Relaxed structures: IrSi

Films of IrSi with (001) faces were cut to different thicknesses. Each has the bulk's composition, and bare surfaces. The in-plane lattice was held at the bulk's, and all atoms relaxed.

The (001) surface of IrSi (Pnma), 6.3 Å film, relaxed in PBEsol (Quantum ESPRESSO):
8
Lattice="5.5384 0 0 0 3.2104 0 0 0 18.5052" pbc="T T F"
Si 4.015 0.803 6.624
Ir 0.054 2.408 7.522
Ir 2.771 2.408 7.831
Si 1.144 0.803 8.926
Si 4.394 2.408 9.579
Ir 2.767 0.803 10.674
Ir 5.485 0.803 10.984
Si 1.523 2.408 11.881

The (001) surface of IrSi (Pnma), 9.4 Å film, relaxed in PBEsol (Quantum ESPRESSO):
12
Lattice="5.5384 0 0 0 3.2104 0 0 0 21.6474" pbc="T T F"
Si 3.905 0.803 6.653
Ir 5.503 2.408 7.487
Ir 2.707 2.408 7.947
Si 1.031 0.803 8.868
Si 4.465 2.408 9.622
Ir 2.763 0.803 10.567
Ir 5.532 0.803 11.081
Si 1.696 2.408 12.026
Si 3.8 0.803 12.779
Ir 5.476 2.408 13.7
Ir 2.734 2.408 14.16
Si 1.136 0.803 14.995

The (001) surface of IrSi (Pnma), 12.6 Å film, relaxed in PBEsol (Quantum ESPRESSO):
16
Lattice="5.5384 0 0 0 3.2104 0 0 0 24.7897" pbc="T T F"
Si 3.958 0.803 6.652
Ir 5.537 2.408 7.489
Ir 2.737 2.408 7.943
Si 1.055 0.803 8.885
Si 4.508 2.408 9.625
Ir 2.805 0.803 10.55
Ir 0.022 0.803 11.103
Si 1.742 2.408 11.998
Si 3.796 0.803 12.791
Ir 5.517 2.408 13.687
Ir 2.734 2.408 14.239
Si 1.031 0.803 15.165
Si 4.483 2.408 15.904
Ir 2.801 0.803 16.846
Ir 0.002 0.803 17.301
Si 1.58 2.408 18.138
